Relaxed structures: Ta2NbRu2Cu

The outermost plane of Ru on both faces of a (110) film of Ta2NbRu2Cu was replaced by Co, Ni or Ir. The film has 24 atoms in its cell. They relaxed, at the in-plane lattice that an earlier step gave it.

A (110) film of Ta2NbRu2Cu, about 8 Å thick, relaxed in PBEsol:
24
Lattice="10.057 0 0 0 4.275 0 0 0 19.4122" pbc="T T F"
Ta 5.061 0 6.288
Ta 1.963 0 6.441
Ru 3.433 2.137 6.538
Ru 6.587 2.137 6.64
Cu 0.025 2.137 6.72
Nb 8.195 0 6.833
Cu 0.144 0 8.528
Ru 3.351 0 8.608
Ru 6.42 0 8.644
Ta 1.733 2.137 8.582
Ta 4.972 2.137 8.562
Nb 8.399 2.137 8.792
Nb 8.399 0 10.62
Ta 1.733 0 10.831
Ru 3.351 2.137 10.804
Ru 6.42 2.137 10.768
Ta 4.972 0 10.851
Cu 0.144 2.137 10.884
Nb 8.195 2.137 12.58
Cu 0.025 0 12.692
Ru 6.587 0 12.772
Ru 3.433 0 12.874
Ta 1.963 2.137 12.971
Ta 5.061 2.137 13.124

A (110) film of Ta2NbRu2Cu, about 8 Å thick, relaxed in r2SCAN:
24
Lattice="10.057 0 0 0 4.275 0 0 0 19.4122" pbc="T T F"
Ta 5.066 0 6.251
Ta 1.946 0 6.354
Ru 3.399 2.137 6.524
Ru 6.577 2.137 6.622
Cu 0.055 2.137 6.664
Nb 8.216 0 6.801
Cu 0.196 0 8.505
Ru 3.315 0 8.592
Ru 6.406 0 8.633
Ta 1.718 2.137 8.56
Ta 4.969 2.137 8.552
Nb 8.423 2.137 8.786
Nb 8.423 0 10.626
Ru 3.315 2.137 10.82
Ru 6.406 2.137 10.78
Ta 1.718 0 10.852
Ta 4.969 0 10.86
Cu 0.196 2.137 10.907
Nb 8.216 2.137 12.611
Cu 0.055 0 12.748
Ru 6.577 0 12.791
Ru 3.399 0 12.888
Ta 1.946 2.137 13.058
Ta 5.066 2.137 13.162

A (110) film of Ta2NbRu2Cu, about 8 Å thick, with Co for the outermost Ru, relaxed in PBEsol:
24
Lattice="10.057 0 0 0 4.275 0 0 0 19.8366" pbc="T T F"
Ta 5.021 0 6.578
Ta 1.977 0 6.892
Nb 8.096 0 6.929
Co 3.492 2.137 6.936
Co 6.497 2.137 6.93
Cu 0.057 2.137 6.971
Cu 0.018 0 8.671
Ru 3.515 0 8.843
Ru 6.512 0 8.839
Ta 5.029 2.137 8.778
Ta 1.712 2.137 8.915
Nb 8.36 2.137 8.921
Ta 1.712 0 10.922
Nb 8.36 0 10.916
Ru 3.515 2.137 10.993
Ru 6.512 2.137 10.998
Ta 5.029 0 11.058
Cu 0.018 2.137 11.166
Cu 0.057 0 12.866
Co 3.492 0 12.901
Co 6.497 0 12.907
Ta 1.977 2.137 12.945
Nb 8.096 2.137 12.908
Ta 5.021 2.137 13.258

A (110) film of Ta2NbRu2Cu, about 8 Å thick, with Co for the outermost Ru, relaxed in r2SCAN:
24
Lattice="10.057 0 0 0 4.275 0 0 0 19.8366" pbc="T T F"
Ta 5.028 0 6.537
Ta 2.001 0 6.808
Nb 8.095 0 6.909
Cu 0.083 2.137 6.928
Co 3.489 2.137 6.905
Co 6.487 2.137 6.921
Cu 0.039 0 8.617
Ru 3.476 0 8.827
Ru 6.491 0 8.831
Ta 5.014 2.137 8.771
Ta 1.703 2.137 8.891
Nb 8.38 2.137 8.925
Ta 1.703 0 10.946
Nb 8.38 0 10.911
Ru 3.476 2.137 11.01
Ru 6.491 2.137 11.005
Ta 5.014 0 11.065
Cu 0.039 2.137 11.219
Cu 0.083 0 12.909
Co 3.489 0 12.932
Co 6.487 0 12.915
Nb 8.095 2.137 12.927
Ta 2.001 2.137 13.029
Ta 5.028 2.137 13.3

A (110) film of Ta2NbRu2Cu, about 8 Å thick, with Ni for the outermost Ru, relaxed in PBEsol:
24
Lattice="10.057 0 0 0 4.275 0 0 0 19.8366" pbc="T T F"
Ta 5.006 0 6.603
Ni 6.403 2.137 6.844
Ni 3.544 2.137 6.914
Ta 1.846 0 6.993
Nb 8.221 0 6.95
Cu 0.064 2.137 7.005
Ru 3.553 0 8.807
Ru 6.531 0 8.777
Ta 5.058 2.137 8.814
Cu 10.055 0 8.861
Ta 1.738 2.137 8.925
Nb 8.322 2.137 8.869
Ta 1.738 0 10.911
Ta 5.058 0 11.022
Nb 8.322 0 10.968
Ru 3.553 2.137 11.029
Cu 10.055 2.137 10.975
Ru 6.531 2.137 11.06
Cu 0.064 0 12.832
Ta 1.846 2.137 12.844
Ni 3.544 0 12.923
Nb 8.221 2.137 12.887
Ni 6.403 0 12.993
Ta 5.006 2.137 13.234

A (110) film of Ta2NbRu2Cu, about 8 Å thick, with Ni for the outermost Ru, relaxed in r2SCAN:
24
Lattice="10.057 0 0 0 4.275 0 0 0 19.8366" pbc="T T F"
Ta 5.01 0 6.558
Nb 8.156 0 6.721
Ni 6.298 2.137 6.723
Cu 0.123 2.137 6.916
Ni 3.513 2.137 6.953
Ta 1.821 0 7.082
Nb 8.326 2.137 8.656
Ru 3.629 0 8.828
Ru 6.666 0 8.757
Ta 5.132 2.137 8.797
Cu 9.952 0 8.907
Ta 1.717 2.137 8.979
Ta 1.717 0 10.858
Cu 9.952 2.137 10.93
Ta 5.132 0 11.039
Ru 3.629 2.137 11.008
Ru 6.666 2.137 11.08
Nb 8.326 0 11.181
Ta 1.821 2.137 12.755
Cu 0.123 0 12.92
Ni 3.513 0 12.884
Ni 6.298 0 13.114
Nb 8.156 2.137 13.115
Ta 5.01 2.137 13.278

A (110) film of Ta2NbRu2Cu, about 8 Å thick, with Ir for the outermost Ru, relaxed in PBEsol:
24
Lattice="10.057 0 0 0 4.275 0 0 0 19.8366" pbc="T T F"
Ta 5.034 0 6.442
Ta 1.891 0 6.832
Ir 3.434 2.137 6.797
Ir 6.574 2.137 6.812
Nb 8.192 0 6.904
Cu 0.045 2.137 6.968
Cu 0.025 0 8.691
Ru 3.507 0 8.827
Ru 6.483 0 8.833
Ta 5.021 2.137 8.805
Ta 1.702 2.137 8.932
Nb 8.377 2.137 8.959
Ta 1.702 0 10.905
Nb 8.377 0 10.877
Ta 5.021 0 11.032
Ru 3.507 2.137 11.01
Ru 6.483 2.137 11.003
Cu 0.025 2.137 11.146
Cu 0.045 0 12.869
Nb 8.192 2.137 12.932
Ir 3.434 0 13.04
Ir 6.574 0 13.025
Ta 1.891 2.137 13.005
Ta 5.034 2.137 13.395

A (110) film of Ta2NbRu2Cu, about 8 Å thick, with Ir for the outermost Ru, relaxed in r2SCAN:
24
Lattice="10.057 0 0 0 4.275 0 0 0 19.8366" pbc="T T F"
Ta 5.056 0 6.407
Ta 1.903 0 6.7
Ir 3.415 2.137 6.761
Ir 6.575 2.137 6.812
Nb 8.222 0 6.898
Cu 0.07 2.137 6.92
Cu 0.063 0 8.66
Ru 3.437 0 8.806
Ru 6.445 0 8.829
Ta 4.999 2.137 8.795
Ta 1.699 2.137 8.894
Nb 8.4 2.137 8.972
Ta 1.699 0 10.942
Nb 8.4 0 10.865
Ta 4.999 0 11.041
Ru 3.437 2.137 11.03
Ru 6.445 2.137 11.007
Cu 0.063 2.137 11.177
Cu 0.07 0 12.917
Nb 8.222 2.137 12.938
Ir 6.575 0 13.025
Ir 3.415 0 13.075
Ta 1.903 2.137 13.136
Ta 5.056 2.137 13.43
